Relaxed structures: BaZnOS

The amount of In in BaZnOS was varied, by putting it in place of one Zn atom in cells of 32 and 16 atoms. In each cell the atoms and the lattice relaxed.

In substituting for Zn in BaZnOS (Cmcm), 12.5% In, relaxed in r2SCAN (VASP):
32
Lattice="6.0823 -6.4267 0 2.0271 6.4265 6.1323 -2.0271 -6.4265 6.1323" pbc="T T T"
Ba 6.051 -5.057 1.506
Zn 2.016 -1.265 1.517
S 4.047 -2.434 1.553
O 4.029 -6.456 3.061
O 1.992 -0.005 3.065
S 4.12 -10.387 4.599
Ba 2.037 -7.817 4.599
Zn 0.007 -5.179 4.599
Zn 3.932 -5.208 4.599
S 1.978 -3.968 4.599
S 5.788 -3.898 4.599
Ba -0.039 -1.402 4.599
Ba 4.062 -1.343 4.599
In 2.004 1.482 4.599
O 4.029 -6.456 6.137
O -0.006 -6.433 6.135
O 1.992 -0.005 6.133
O 6.15 -0.017 6.137
Ba 2.057 -5.065 7.631
S 4.047 -2.434 7.646
Zn 4.061 -7.709 7.676
Ba 6.051 -5.057 7.693
S 0.005 -2.481 7.679
Zn 2.016 -1.265 7.681
Zn 6.088 -1.283 7.655
Ba 4.084 1.362 7.7
S 2.032 3.946 7.652
O 4.123 -6.444 9.194
O 2.021 -0.007 9.196
Zn 4.202 -5.204 10.732
S 2.307 -3.943 10.732
Ba 0.032 -1.395 10.732

In substituting for Zn in BaZnOS (Cmcm), 12.5% In, relaxed in PBEsol (Quantum ESPRESSO):
32
Lattice="6.0219 -6.3609 0 2.0065 6.3603 6.0616 -2.0065 -6.3603 6.0616" pbc="T T T"
Ba 5.992 -5.007 1.489
S 4.008 -2.445 1.532
Zn 1.998 -1.278 1.494
O 4.001 -6.386 3.025
O 1.971 -0.011 3.031
S 4.072 -10.249 4.546
Ba 2.023 -7.727 4.546
Zn 0.007 -5.099 4.546
Zn 3.903 -5.127 4.546
S 1.965 -3.894 4.546
S 5.75 -3.822 4.546
Ba -0.038 -1.39 4.546
Ba 4.016 -1.326 4.546
In 1.984 1.473 4.546
O -0.003 -6.363 6.065
O 4.001 -6.386 6.067
O 1.971 -0.011 6.061
O 6.073 -0.015 6.067
Ba 2.035 -5.016 7.544
Zn 4.023 -7.653 7.587
Ba 5.992 -5.007 7.603
S 0.004 -2.488 7.596
S 4.008 -2.445 7.56
Zn 1.998 -1.278 7.598
Zn 6.029 -1.293 7.566
Ba 4.042 1.345 7.61
S 2.011 3.872 7.558
O 4.067 -6.375 9.087
O 2.003 -0.003 9.089
Zn 4.15 -5.127 10.608
S 2.266 -3.866 10.608
Ba 0.029 -1.375 10.608

In substituting for Zn in BaZnOS (Cmcm), 25% In, relaxed in r2SCAN (VASP):
16
Lattice="2.0755 -6.4041 0 4.1662 0.0046 6.1389 -4.1662 -0.0046 6.1389" pbc="T T T"
Ba 2.075 -5.052 1.533
S 0.002 -2.438 1.498
Zn -0.011 -5.223 4.604
In 4.157 -4.937 4.604
S -1.854 -3.908 4.604
S 1.834 -3.904 4.604
Ba -0.018 -1.368 4.604
O -2.087 -0.056 6.139
O 2.084 -0.012 6.153
Ba 2.075 -5.052 7.675
S 0.002 -2.438 7.71
Zn -2.082 -1.29 7.665
Zn 2.084 -1.285 7.682
O 2.079 -0.051 9.208
O -2.083 -0.016 9.194
Ba 0.029 -1.399 10.743

In substituting for Zn in BaZnOS (Cmcm), 25% In, relaxed in PBEsol (Quantum ESPRESSO):
16
Lattice="2.051 -6.3515 0 4.1172 0.0046 6.0685 -4.1172 -0.0046 6.0685" pbc="T T T"
Ba 2.051 -5.012 1.513
S 0.002 -2.454 1.481
Zn -0.009 -5.16 4.551
In 4.107 -4.886 4.551
S -1.838 -3.838 4.551
S 1.818 -3.833 4.551
Ba -0.017 -1.344 4.551
O -2.067 -0.049 6.073
O 2.063 -0.017 6.079
Ba 2.051 -5.012 7.589
S 0.002 -2.454 7.622
Zn -2.057 -1.304 7.578
Zn 2.06 -1.3 7.594
O -2.054 -0.021 9.092
O 2.05 -0.045 9.099
Ba 0.026 -1.386 10.62
